Relaxed structures: NaSbS2

Films of NaSbS2 with (001) faces were cut to different thicknesses. Each has the bulk's composition, and bare surfaces. The in-plane lattice was held at the bulk's, and all atoms relaxed.

NaSbS2 (C2/c), relaxed in HSE06:
{"group": "C2/c", "cell": {"a": 8.274, "b": 8.388, "c": 6.841, "beta": 124.23}, "sites": [["Na", "4e", 0, 0.1345, 0.25], ["S", "8f", 0.2193, 0.4125, 0.238], ["Sb", "4e", 0, 0.4, 0.75]]}

NaSbS2 (C2/c), relaxed in r2SCAN:
{"group": "C2/c", "cell": {"a": 8.271, "b": 8.321, "c": 6.863, "beta": 124.53}, "sites": [["Na", "4e", 0, 0.1341, 0.25], ["S", "8f", 0.2216, 0.411, 0.2405], ["Sb", "4e", 0, 0.3985, 0.75]]}

The (001) surface of NaSbS2 (C2/c), 5.7 Å film, relaxed in HSE06:
8
Lattice="5.89 -0.0252 0 -0.0533 5.8898 0 0 0 16.0062" pbc="T T F"
S 2.746 4.489 6.444
Sb 0.413 4.305 6.648
Na 3.081 1.567 6.752
S 0.147 1.772 6.874
S 0.161 4.482 9.132
Na 3.117 4.663 9.254
Sb 5.786 1.925 9.358
S 3.452 1.741 9.563

The (001) surface of NaSbS2 (C2/c), 5.7 Å film, relaxed in PBEsol:
8
Lattice="5.7 0.0001 0 -0.0271 5.7 0 0 0 16.0062" pbc="T T F"
S 2.764 4.392 6.435
Na 2.989 1.545 6.732
Sb 0.406 4.291 6.679
S 0.131 1.652 6.839
S 0.194 4.403 9.167
Sb 5.619 1.764 9.328
Na 3.036 4.51 9.274
S 3.261 1.663 9.571

The (001) surface of NaSbS2 (C2/c), 5.7 Å film, relaxed in r2SCAN:
8
Lattice="5.867 -0.0043 0 -0.0323 5.8669 0 0 0 16.0062" pbc="T T F"
S 2.781 4.483 6.453
Sb 0.438 4.309 6.645
Na 3.085 1.569 6.74
S 0.16 1.75 6.867
S 0.169 4.482 9.139
Na 3.112 4.659 9.266
Sb 5.758 1.919 9.361
S 3.415 1.745 9.553

The (001) surface of NaSbS2 (C2/c), 8.5 Å film, relaxed in HSE06:
12
Lattice="5.89 -0.0252 0 -0.0533 5.8898 0 0 0 18.843" pbc="T T F"
Na 2.984 1.619 6.501
S 2.696 4.554 6.566
S 0.024 1.954 6.711
Sb 0.351 4.383 6.783
S 0.204 4.318 9.348
Sb 0.062 1.851 9.422
Na 3.144 4.62 9.421
S 3.485 1.672 9.496
Sb 3.419 1.525 12.06
S 5.849 1.864 12.131
Na 0.254 4.82 12.341
S 3.208 5.069 12.277

The (001) surface of NaSbS2 (C2/c), 8.5 Å film, relaxed in PBEsol:
12
Lattice="5.7 0.0001 0 -0.0271 5.7 0 0 0 18.843" pbc="T T F"
Na 2.926 1.571 6.478
S 2.719 4.425 6.543
S 0.054 1.802 6.727
Sb 0.346 4.291 6.756
S 0.188 4.314 9.325
Sb 0.081 1.778 9.422
Na 3.034 4.513 9.421
S 3.246 1.66 9.517
Sb 3.269 1.502 12.086
S 0.056 1.806 12.116
S 3.118 4.828 12.299
Na 0.274 4.634 12.365

The (001) surface of NaSbS2 (C2/c), 8.5 Å film, relaxed in r2SCAN:
12
Lattice="5.867 -0.0043 0 -0.0323 5.8669 0 0 0 18.843" pbc="T T F"
Na 2.999 1.634 6.513
S 2.732 4.559 6.572
S 0.053 1.947 6.702
Sb 0.379 4.392 6.776
Sb 0.068 1.844 9.422
S 0.211 4.329 9.36
Na 3.143 4.619 9.421
S 3.45 1.685 9.484
Sb 3.387 1.517 12.068
S 5.833 1.855 12.14
Na 0.259 4.781 12.327
S 3.2 5.03 12.271

The (001) surface of NaSbS2 (C2/c), 11.3 Å film, relaxed in HSE06:
16
Lattice="5.89 -0.0252 0 -0.0533 5.8898 0 0 0 21.6795" pbc="T T F"
S 2.766 4.386 6.481
Na 3.092 1.449 6.582
S 0.141 1.756 6.738
Sb 0.429 4.213 6.726
S 0.247 4.206 9.285
Na 3.196 4.453 9.266
Sb 0.06 1.718 9.37
S 3.547 1.476 9.462
S 5.804 1.979 12.218
Sb 3.401 1.762 12.309
Na 0.212 4.917 12.413
S 3.16 5.164 12.395
S 3.32 1.723 14.941
Sb 2.978 5.157 14.954
Na 0.369 2.031 15.097
S 0.641 4.984 15.199

The (001) surface of NaSbS2 (C2/c), 11.3 Å film, relaxed in PBEsol:
16
Lattice="5.7 0.0001 0 -0.0271 5.7 0 0 0 21.6795" pbc="T T F"
S 2.785 4.294 6.463
Na 3.018 1.441 6.554
S 0.151 1.656 6.744
Sb 0.421 4.159 6.726
S 0.263 4.192 9.299
Na 3.105 4.359 9.267
Sb 0.097 1.643 9.389
S 3.342 1.486 9.491
S 0.022 1.896 12.189
Sb 3.266 1.739 12.291
Na 0.231 4.723 12.413
S 3.074 4.89 12.38
S 3.213 1.727 14.935
Sb 2.915 4.923 14.953
Na 0.346 1.942 15.126
S 0.552 4.788 15.217

The (001) surface of NaSbS2 (C2/c), 11.3 Å film, relaxed in r2SCAN:
16
Lattice="5.867 -0.0043 0 -0.0323 5.8669 0 0 0 21.6795" pbc="T T F"
S 2.815 4.411 6.506
Na 3.115 1.483 6.582
S 0.177 1.774 6.735
Sb 0.471 4.242 6.739
S 0.273 4.223 9.321
Na 3.207 4.467 9.304
Sb 0.084 1.717 9.384
S 3.533 1.505 9.451
S 5.794 1.97 12.228
Sb 3.375 1.762 12.295
Na 0.22 4.879 12.375
S 3.154 5.123 12.358
S 3.283 1.705 14.945
Sb 2.957 5.103 14.94
Na 0.344 1.995 15.098
S 0.612 4.935 15.173

The (001) surface of NaSbS2 (C2/c), 14.2 Å film, relaxed in HSE06:
20
Lattice="5.89 -0.0252 0 -0.0533 5.8898 0 0 0 24.5163" pbc="T T F"
S 2.707 4.506 6.533
Na 3.022 1.571 6.592
S 0.068 1.881 6.737
Sb 0.369 4.332 6.751
S 0.182 4.305 9.31
Sb 0.013 1.82 9.384
Na 3.124 4.584 9.362
S 3.49 1.619 9.494
S 5.776 1.917 12.225
Sb 3.355 1.673 12.258
Na 0.146 4.867 12.258
S 3.069 5.141 12.291
S 3.41 1.538 15.023
Sb 3.192 5.014 15.132
Na 0.443 1.89 15.154
S 0.707 4.833 15.206
Sb 0.683 4.646 17.765
S 3.131 4.959 17.779
Na 3.456 2.005 17.923
S 0.519 2.307 17.983

The (001) surface of NaSbS2 (C2/c), 14.2 Å film, relaxed in PBEsol:
20
Lattice="5.7 0.0001 0 -0.0271 5.7 0 0 0 24.5163" pbc="T T F"
S 2.739 4.387 6.495
Na 2.965 1.534 6.561
S 0.097 1.745 6.748
Sb 0.374 4.25 6.728
S 0.202 4.296 9.296
Na 3.043 4.475 9.34
Sb 0.053 1.742 9.396
S 3.292 1.61 9.507
S 5.679 1.877 12.207
Sb 3.208 1.679 12.258
Na 0.169 4.704 12.258
S 2.995 4.907 12.308
S 3.278 1.594 15.009
Sb 3.131 4.832 15.121
Na 0.412 1.83 15.176
S 0.577 4.672 15.221
Sb 0.623 4.499 17.788
S 3.128 4.788 17.768
Na 3.353 1.921 17.955
S 0.498 2.133 18.021

The (001) surface of NaSbS2 (C2/c), 14.2 Å film, relaxed in r2SCAN:
20
Lattice="5.867 -0.0043 0 -0.0323 5.8669 0 0 0 24.5163" pbc="T T F"
S 2.755 4.516 6.54
Na 3.047 1.59 6.594
S 0.107 1.878 6.736
Sb 0.409 4.344 6.748
S 0.207 4.325 9.327
Sb 0.037 1.82 9.396
Na 3.138 4.593 9.368
S 3.476 1.644 9.483
S 5.765 1.936 12.241
Sb 3.329 1.697 12.259
Na 0.158 4.853 12.258
S 3.069 5.127 12.275
S 3.384 1.55 15.033
Na 0.432 1.874 15.148
Sb 3.19 4.988 15.119
S 0.687 4.806 15.188
Sb 0.67 4.604 17.768
S 3.133 4.918 17.78
Na 3.436 1.98 17.923
S 0.508 2.257 17.976
